Relaxed structures: Sc2AlN3

One point defect at a time was put into Sc2AlN3: N vacancy (next to 6 Sc); Al vacancy; Sc-on-Al antisite. The perfect cell has 24 atoms. Its lattice was held, and the atoms relaxed.

A neutral N vacancy (next to 6 Sc) in Sc2AlN3 (P-3m1), 24-atom cell, relaxed in PBEsol (VASP):
{"group": "P-3m1", "cell": {"a": 6.156, "c": 7.485}, "sites": [["Al", "1a", 0, 0, 0], ["Al", "3e", 0, 0.5, 0], ["N", "2d", "1/3", "2/3", 0.8498], ["N", "3f", 0, 0.5, 0.5], ["N", "6i", 0.1662, 0.3324, 0.1497], ["Sc", "2d", "1/3", "2/3", 0.3291], ["Sc", "6i", 0.1698, 0.3396, 0.6798]]}

A neutral Al vacancy in Sc2AlN3 (P-3m1), 24-atom cell, spin-polarized, relaxed in PBEsol (VASP):
{"group": "P-3m1", "cell": {"a": 6.156, "c": 7.485}, "sites": [["Al", "3e", 0, 0.5, 0], ["N", "1b", 0, 0, 0.5], ["N", "2d", "1/3", "2/3", 0.8499], ["N", "3f", 0, 0.5, 0.5], ["N", "6i", 0.1773, 0.3546, 0.1572], ["Sc", "2d", "1/3", "2/3", 0.3367], ["Sc", "6i", 0.1634, 0.3267, 0.6849]]}

A neutral Sc-on-Al antisite in Sc2AlN3 (P-3m1), 24-atom cell, relaxed in PBEsol (VASP):
{"group": "P-3m1", "cell": {"a": 6.156, "c": 7.485}, "sites": [["Al", "3e", 0, 0.5, 0], ["N", "1b", 0, 0, 0.5], ["N", "2d", "1/3", "2/3", 0.8509], ["N", "3f", 0, 0.5, 0.5], ["N", "6i", 0.1708, 0.3417, 0.1567], ["Sc", "1a", 0, 0, 0], ["Sc", "2d", "1/3", "2/3", 0.3282], ["Sc", "6i", 0.1674, 0.3348, 0.673]]}
